Relaxed structures: RbO3Br

Films of RbO3Br with (11-20) faces were cut to different thicknesses. Each has the bulk's composition, and bare surfaces. Indices refer to the conventional cell of the ordered crystal (R3m). The in-plane lattice was held at the bulk's, and all atoms relaxed.

RbO3Br (R3m), relaxed in r2SCAN:
{"group": "R3m", "cell": {"a": 6.204, "c": 8.091}, "sites": [["Br", "3a", 0, 0, 0.4731], ["O", "9b", 0.0516, 0.5258, 0.0543], ["Rb", "3a", 0, 0, 0]]}

RbO3Br (R3m), relaxed in r2SCAN+D3(BJ)-ATM:
{"group": "R3m", "cell": {"a": 6.17, "c": 8.009}, "sites": [["Br", "3a", 0, 0, 0.4736], ["O", "9b", 0.0503, 0.5251, 0.0536], ["Rb", "3a", 0, 0, 0.0015]]}

The (11-20) surface of RbO3Br (R3m), 6.1 Å film, relaxed in r2SCAN:
10
Lattice="6.4745 0.0444 0 -0.296 4.4738 0 0 0 18.7152" pbc="T T F"
O 4.807 2.29 6.757
Br 6.077 2.397 7.806
O -0.007 3.97 7.866
Rb 3.053 4.442 7.861
O 5.377 2.09 9.29
O 2.14 2.068 9.426
O 3.23 3.992 10.85
Br 2.84 2.375 10.909
Rb -0.184 4.419 10.854
O 1.57 2.268 11.959

The (11-20) surface of RbO3Br (R3m), 6.1 Å film, relaxed in PBEsol:
10
Lattice="6.4838 0.0001 0 -0.3269 4.4557 0 0 0 18.7152" pbc="T T F"
O 4.783 2.246 6.784
Br 6.065 2.344 7.836
O -0.006 3.966 7.884
Rb 3.023 4.395 7.864
O 5.369 2.039 9.333
O 2.127 2.039 9.382
O 3.235 3.966 10.831
Br 2.823 2.344 10.88
Rb -0.219 4.395 10.852
O 1.541 2.245 11.931

The (11-20) surface of RbO3Br (R3m), 6.1 Å film, relaxed in r2SCAN+D3(BJ)-ATM:
10
Lattice="6.4183 0.0589 0 -0.2832 4.4431 0 0 0 18.7152" pbc="T T F"
O 4.779 2.278 6.744
Br 6.037 2.392 7.806
O 0.003 3.952 7.864
Rb 3.035 4.419 7.859
O 5.32 2.091 9.283
O 2.111 2.062 9.432
Br 2.828 2.362 10.909
O 3.212 3.981 10.851
Rb -0.174 4.389 10.856
O 1.57 2.249 11.971

The (11-20) surface of RbO3Br (R3m), 9.2 Å film, relaxed in r2SCAN:
15
Lattice="6.4745 0.0444 0 -0.296 4.4738 0 0 0 21.7894" pbc="T T F"
O 4.698 2.338 6.706
Br 6.001 2.406 7.722
O -0.042 3.967 7.793
Rb 2.972 4.476 7.888
O 5.333 2.084 9.213
O 2.048 2.102 9.581
Br 3.043 2.347 10.895
O 3.284 3.996 10.895
Rb -0.134 4.412 10.895
O 2.048 2.102 12.208
O 5.333 2.084 12.577
Rb 2.972 4.476 13.902
O -0.042 3.967 13.997
Br 6.001 2.406 14.068
O 4.698 2.338 15.083

The (11-20) surface of RbO3Br (R3m), 9.2 Å film, relaxed in PBEsol:
15
Lattice="6.4838 0.0001 0 -0.3269 4.4557 0 0 0 21.7894" pbc="T T F"
O 4.645 2.302 6.74
Br 5.974 2.355 7.737
O -0.04 3.96 7.789
Rb 2.924 4.422 7.911
O 5.33 2.041 9.252
O 2.06 2.057 9.573
Br 3.059 2.309 10.895
O 3.294 3.97 10.895
Rb -0.165 4.416 10.895
O 2.06 2.057 12.216
O 5.33 2.041 12.537
Rb 2.924 4.422 13.879
O -0.04 3.96 14
Br 5.974 2.355 14.052
O 4.645 2.302 15.05

The (11-20) surface of RbO3Br (R3m), 9.2 Å film, relaxed in r2SCAN+D3(BJ)-ATM:
15
Lattice="6.4183 0.0589 0 -0.2832 4.4431 0 0 0 21.7894" pbc="T T F"
O 4.68 2.319 6.7
Br 5.967 2.4 7.733
O -0.032 3.95 7.801
Rb 2.961 4.451 7.891
O 5.278 2.085 9.216
O 2.02 2.096 9.582
Br 3.016 2.338 10.895
O 3.258 3.987 10.895
Rb -0.123 4.379 10.895
O 2.02 2.096 12.207
O 5.278 2.085 12.573
Rb 2.961 4.451 13.898
O -0.032 3.95 13.988
Br 5.967 2.4 14.057
O 4.68 2.319 15.089

The (11-20) surface of RbO3Br (R3m), 12.3 Å film, relaxed in r2SCAN:
20
Lattice="6.4745 0.0444 0 -0.296 4.4738 0 0 0 24.8635" pbc="T T F"
O 4.702 2.334 6.709
Br 5.994 2.419 7.736
O -0.065 3.985 7.801
Rb 2.959 4.476 7.854
O 5.315 2.103 9.225
O 2.038 2.1 9.511
Br 2.984 2.353 10.859
O 3.234 4 10.858
Rb -0.201 4.435 10.894
O 1.944 2.108 12.133
O 5.181 2.13 12.73
Br 6.222 2.375 14.005
O -0.003 3.978 14.006
Rb 3.037 4.457 13.969
O 5.276 2.122 15.352
O 2.078 2.08 15.638
Rb -0.278 4.454 17.009
Br 2.757 2.397 17.127
O 3.172 4.007 17.063
O 1.464 2.311 18.154

The (11-20) surface of RbO3Br (R3m), 12.3 Å film, relaxed in PBEsol:
20
Lattice="6.4838 0.0001 0 -0.3269 4.4557 0 0 0 24.8635" pbc="T T F"
O 4.65 2.294 6.759
Br 5.966 2.367 7.772
O -0.066 3.978 7.816
Rb 2.909 4.423 7.889
O 5.307 2.062 9.284
O 2.04 2.056 9.515
Br 2.989 2.318 10.872
O 3.239 3.976 10.868
Rb -0.238 4.434 10.908
O 1.944 2.069 12.156
O 5.186 2.069 12.708
Br 6.231 2.318 13.992
O -0.003 3.976 13.995
Rb 3.004 4.434 13.955
O 5.282 2.056 15.348
O 2.066 2.062 15.58
O 3.176 3.978 17.048
Rb 6.151 4.423 16.974
Br 2.724 2.367 17.091
O 1.408 2.294 18.105

The (11-20) surface of RbO3Br (R3m), 12.3 Å film, relaxed in r2SCAN+D3(BJ)-ATM:
20
Lattice="6.4183 0.0589 0 -0.2832 4.4431 0 0 0 24.8635" pbc="T T F"
O 4.681 2.318 6.709
Br 5.959 2.413 7.751
O -0.053 3.966 7.815
Rb 2.948 4.452 7.866
O 5.262 2.101 9.233
O 2.011 2.092 9.523
Br 2.963 2.343 10.867
O 3.211 3.989 10.865
Rb -0.185 4.401 10.9
O 1.926 2.099 12.144
O 5.135 2.129 12.72
Br 6.172 2.372 13.997
O 0.002 3.96 13.998
Rb 3.024 4.43 13.963
O 5.22 2.122 15.34
O 2.052 2.072 15.631
O 3.156 3.995 17.048
Rb -0.261 4.423 16.998
Br 2.75 2.383 17.112
O 1.472 2.289 18.154
